HfZr2TaMo2 (Imm2)

The starting structure is that of TaV2 (Fd-3m), with half of the Ta replaced by Hf and V replaced by equal parts of Zr and Mo in one ordered arrangement.

Structure relaxed by PBEsol in the program VASP. Relaxed separately: the machine-learned potential SevenNet-l3i5.

Computing times, on virtual CPUs of a shared server
Method | k-points | One run
PBEsol (VASP) | 10×10×10 | 3.4 min on 6 CPUs
SevenNet-l3i5 | n/a | under 1 s on 1 CPU
One run is the wall time to compute the 6-atom cell from scratch, at fixed geometry with those k-points, plus any analysis of its bands, orbitals and charges, which differs between methods.

The density of states is a broadened average over interpolated bands, and can be 20% or more from the value at the Fermi level itself.

The crystal is orthorhombic (Imm2). Its primitive cell in POSCAR format:
HfZr2TaMo2
1.0
-2.8658 -2.6139 -3.8025
2.8658 2.6139 -3.8025
2.8658 -2.6139 3.8025
Zr Mo Hf Ta
2 2 1 1
Direct
0.3753 0.1253 0.7499
0.3753 0.6254 0.2501
0.3764 0.626 0.7504
0.8755 0.626 0.2496
0.7508 0.2508 0.5
0.9966 0.9966 0

Method | Formation energy (eV/atom) | Volume per atom (Å³) | Bulk modulus (GPa) | Density of states at E_F (states/eV per atom)
PBEsol | 0.145 | 18.99 | n/a | 1.07
SevenNet-l3i5 | 0.103 | 19.57 | 167 | n/a

It has no band gap in PBEsol.

At 0 K, SevenNet-l3i5 finds no imaginary vibration in a supercell of 48 atoms. In PBEsol it is unstable against its elements.